Relaxed structures: MnFe3

The Mn and Fe atoms of MnFe3 were arranged in different patterns on the sites that they share. All patterns used one cell of 8 atoms, and the atoms and the lattice relaxed.

MnFe3 (Fm-3m), spin-polarized, relaxed in PBEsol:
{"group": "Fm-3m", "cell": {"a": 5.558}, "sites": [["Fe", "4b", 0, 0, 0.5], ["Fe", "8c", 0.25, 0.25, 0.25], ["Mn", "4a", 0, 0, 0]]}

MnFe3 (P4/mmm), spin-polarized, relaxed in PBEsol:
{"group": "P4/mmm", "cell": {"a": 2.767, "c": 5.62}, "sites": [["Fe", "1b", 0, 0, 0.5], ["Fe", "2h", 0.5, 0.5, 0.2484], ["Mn", "1a", 0, 0, 0]]}

MnFe3 (P4/mmm), spin-polarized, relaxed in r2SCAN:
{"group": "P4/mmm", "cell": {"a": 2.839, "c": 5.728}, "sites": [["Fe", "1b", 0, 0, 0.5], ["Fe", "2h", 0.5, 0.5, 0.2473], ["Mn", "1a", 0, 0, 0]]}

MnFe3 (Pmma), spin-polarized, relaxed in r2SCAN:
{"group": "Pmma", "cell": {"a": 3.996, "b": 4.013, "c": 5.673}, "sites": [["Fe", "2e", 0.25, 0, 0.6255], ["Fe", "2f", 0.25, 0.5, 0.3721], ["Fe", "2f", 0.25, 0.5, 0.8782], ["Mn", "2e", 0.25, 0, 0.1187]]}
